Computed properties of Nb3MoN4 (P3m1)

The starting structure is that of NbN (P6_3/mmc), with 1/4 of the Nb replaced by Mo in one ordered arrangement.

PBEsol: plane-wave DFT (VASP), gave the structure
SevenNet-l3i5: machine-learned potential, relaxed for itself

Computing times, on virtual CPUs of a shared server
Method | k-points | One run
PBEsol (VASP) | 14×14×3 | not given
r2SCAN (Quantum ESPRESSO) | 14×14×3 | 11 min on 4 CPUs
SevenNet-l3i5 | n/a | under 1 s on 1 CPU
One run is the wall time to compute the 8-atom cell from scratch, at fixed geometry with those k-points, plus any analysis of its bands, orbitals and charges, which differs between methods.

A machine-learned potential finds that this structure, once disturbed, distorts and gains at least 26 meV per atom. The density of states is a broadened average over interpolated bands, and can be 20% or more from the value at the Fermi level itself.

The crystal is trigonal (P3m1). Its primitive cell in POSCAR format:
Nb3MoN4
1.0
2.9237 0 0
-1.4619 2.532 0
0 0 11.2127
N Nb Mo
4 3 1
Direct
0 0 0.0043
0 0 0.4982
0.6667 0.3333 0.2486
0.3333 0.6667 0.751
0.6667 0.3333 0.8779
0.3333 0.6667 0.3748
0.6667 0.3333 0.6214
0.3333 0.6667 0.1239

Property | PBEsol | SevenNet-l3i5
Formation energy (eV/atom) | −1.016 | −0.710
Volume per atom (Å³) | 10.38 | 10.94
Bulk modulus (GPa) | n/a | 318
Density of states at E_F (states/eV per atom) | 0.42 | n/a

It has no band gap in PBEsol.

At 0 K, SevenNet-l3i5 finds it unstable, with imaginary vibration in a supercell of 32 atoms (down to 160i cm⁻¹).